Relaxed structures: Hf2AlN

One point defect at a time was put into Hf2AlN: Hf vacancy; Al interstitial. The perfect cell has 28 atoms. Its lattice was held, and the atoms relaxed.

A neutral Hf vacancy in Hf2AlN (R-3m), 28-atom cell, relaxed in r2SCAN:
{"group": "R3", "cell": {"a": 8.405, "c": 21.546}, "sites": [["Al", "3a", 0, 0, 0.2844], ["Al", "9b", 0.0591, 0.2489, 0.9531], ["Al", "9b", 0.134, 0.7215, 0.2853], ["Hf", "3a", 0, 0, 0.5145], ["Hf", "9b", 0.0461, 0.2313, 0.1742], ["Hf", "9b", 0.0558, 0.2435, 0.7259], ["Hf", "9b", 0.1403, 0.715, 0.0618], ["Hf", "9b", 0.1515, 0.7219, 0.5133], ["N", "3a", 0, 0, 0.7847], ["N", "9b", 0.0459, 0.2388, 0.4518], ["N", "9b", 0.1335, 0.7158, 0.7867]]}

A neutral Hf vacancy in Hf2AlN (R-3m), 28-atom cell, relaxed in PBEsol:
{"group": "R3", "cell": {"a": 8.36, "c": 21.485}, "sites": [["Al", "3a", 0, 0, 0.1418], ["Al", "9b", 0.0565, 0.2442, 0.8105], ["Al", "9b", 0.1367, 0.7188, 0.1425], ["Hf", "3a", 0, 0, 0.3699], ["Hf", "9b", 0.0464, 0.232, 0.0314], ["Hf", "9b", 0.0551, 0.2435, 0.5838], ["Hf", "9b", 0.1397, 0.715, 0.919], ["Hf", "9b", 0.1513, 0.7217, 0.37], ["N", "3a", 0, 0, 0.6421], ["N", "9b", 0.046, 0.2387, 0.3089], ["N", "9b", 0.1349, 0.7157, 0.6437]]}

A neutral Al interstitial in Hf2AlN (R-3m), 28-atom cell, relaxed in r2SCAN:
{"group": "R3", "cell": {"a": 8.405, "c": 21.546}, "sites": [["Al", "3a", 0, 0, 0.0792], ["Al", "3a", 0, 0, 0.425], ["Al", "9b", 0.0199, 0.4179, 0.7628], ["Al", "9b", 0.1397, 0.7066, 0.4277], ["Hf", "3a", 0, 0, 0.2], ["Hf", "3a", 0, 0, 0.6538], ["Hf", "9b", 0.0465, 0.2364, 0.8694], ["Hf", "9b", 0.0549, 0.2377, 0.3168], ["Hf", "9b", 0.1404, 0.7067, 0.2023], ["Hf", "9b", 0.1442, 0.7151, 0.6532], ["N", "3a", 0, 0, 0.9256], ["N", "9b", 0.0446, 0.2372, 0.5947], ["N", "9b", 0.1439, 0.7175, 0.9259]]}

A neutral Al interstitial in Hf2AlN (R-3m), 28-atom cell, relaxed in PBEsol:
{"group": "R3", "cell": {"a": 8.36, "c": 21.485}, "sites": [["Al", "3a", 0, 0, 0.3643], ["Al", "3a", 0, 0, 0.7108], ["Al", "9b", 0.0201, 0.4165, 0.0488], ["Al", "9b", 0.1385, 0.7035, 0.7134], ["Hf", "3a", 0, 0, 0.486], ["Hf", "3a", 0, 0, 0.939], ["Hf", "9b", 0.0464, 0.2364, 0.1554], ["Hf", "9b", 0.0543, 0.2378, 0.6025], ["Hf", "9b", 0.1404, 0.7074, 0.4882], ["Hf", "9b", 0.1436, 0.7152, 0.9383], ["N", "3a", 0, 0, 0.2116], ["N", "9b", 0.0446, 0.2369, 0.8801], ["N", "9b", 0.1442, 0.7172, 0.2117]]}
